Relaxed structures: NaScO2

In NaScO2, every Na atom was replaced by K or Cu. Each began in the structure of NaScO2, and the atoms and the lattice relaxed within its symmetry.

NaScO2 (R-3m), relaxed in PW91 (GPAW):
{"group": "R-3m", "cell": {"a": 3.173, "c": 16.398}, "sites": [["Na", "3b", 0, 0, 0.5], ["O", "6c", 0, 0, 0.2658], ["Sc", "3a", 0, 0, 0]]}

NaScO2 (R-3m), relaxed in vdW-DF-C09 (SIESTA):
{"group": "R-3m", "cell": {"a": 3.151, "c": 16.223}, "sites": [["Na", "3b", 0, 0, 0.5], ["O", "6c", 0, 0, 0.2652], ["Sc", "3a", 0, 0, 0]]}

KScO2 (R-3m), relaxed in PBEsol (VASP):
{"group": "R-3m", "cell": {"a": 3.206, "c": 18.204}, "sites": [["K", "3b", 0, 0, 0.5], ["O", "6c", 0, 0, 0.2738], ["Sc", "3a", 0, 0, 0]]}

KScO2 (R-3m), relaxed in PW91 (GPAW):
{"group": "R-3m", "cell": {"a": 3.234, "c": 18.396}, "sites": [["K", "3b", 0, 0, 0.5], ["O", "6c", 0, 0, 0.2742], ["Sc", "3a", 0, 0, 0]]}

KScO2 (R-3m), relaxed in r2SCAN (VASP):
{"group": "R-3m", "cell": {"a": 3.223, "c": 18.342}, "sites": [["K", "3b", 0, 0, 0.5], ["O", "6c", 0, 0, 0.2739], ["Sc", "3a", 0, 0, 0]]}

KScO2 (R-3m), relaxed in vdW-DF-C09 (SIESTA):
{"group": "R-3m", "cell": {"a": 3.204, "c": 18.158}, "sites": [["K", "3b", 0, 0, 0.5], ["O", "6c", 0, 0, 0.2735], ["Sc", "3a", 0, 0, 0]]}

CuScO2 (R-3m), unstable to distortion according to a learned potential, relaxed in PBEsol (VASP):
{"group": "R-3m", "cell": {"a": 3.181, "c": 14.431}, "sites": [["Cu", "3b", 0, 0, 0.5], ["O", "6c", 0, 0, 0.2591], ["Sc", "3a", 0, 0, 0]]}

CuScO2 (R-3m), unstable to distortion according to a learned potential, relaxed in PW91 (GPAW):
{"group": "R-3m", "cell": {"a": 3.195, "c": 14.99}, "sites": [["Cu", "3b", 0, 0, 0.5], ["O", "6c", 0, 0, 0.2618], ["Sc", "3a", 0, 0, 0]]}

CuScO2 (R-3m), unstable to distortion according to a learned potential, relaxed in r2SCAN (VASP):
{"group": "R-3m", "cell": {"a": 3.187, "c": 14.764}, "sites": [["Cu", "3b", 0, 0, 0.5], ["O", "6c", 0, 0, 0.2602], ["Sc", "3a", 0, 0, 0]]}

CuScO2 (R-3m), unstable to distortion according to a learned potential, relaxed in vdW-DF-C09 (SIESTA):
{"group": "R-3m", "cell": {"a": 3.176, "c": 14.632}, "sites": [["Cu", "3b", 0, 0, 0.5], ["O", "6c", 0, 0, 0.2602], ["Sc", "3a", 0, 0, 0]]}

CuScO2 (R-3m), held on the lattice of NaScO2, relaxed in PBEsol (VASP):
{"group": "R-3m", "cell": {"a": 3.151, "c": 16.226}, "sites": [["Cu", "3b", 0, 0, 0.5], ["O", "6c", 0, 0, 0.265], ["Sc", "3a", 0, 0, 0]]}

CuScO2 (R-3m), held on the lattice of NaScO2, relaxed in PW91 (GPAW):
{"group": "R-3m", "cell": {"a": 3.173, "c": 16.398}, "sites": [["Cu", "3b", 0, 0, 0.5], ["O", "6c", 0, 0, 0.2662], ["Sc", "3a", 0, 0, 0]]}

CuScO2 (R-3m), held on the lattice of NaScO2, relaxed in r2SCAN (VASP):
{"group": "R-3m", "cell": {"a": 3.163, "c": 16.168}, "sites": [["Cu", "3b", 0, 0, 0.5], ["O", "6c", 0, 0, 0.2646], ["Sc", "3a", 0, 0, 0]]}

CuScO2 (R-3m), held on the lattice of NaScO2, relaxed in vdW-DF-C09 (SIESTA):
{"group": "R-3m", "cell": {"a": 3.151, "c": 16.223}, "sites": [["Cu", "3b", 0, 0, 0.5], ["O", "6c", 0, 0, 0.2651], ["Sc", "3a", 0, 0, 0]]}
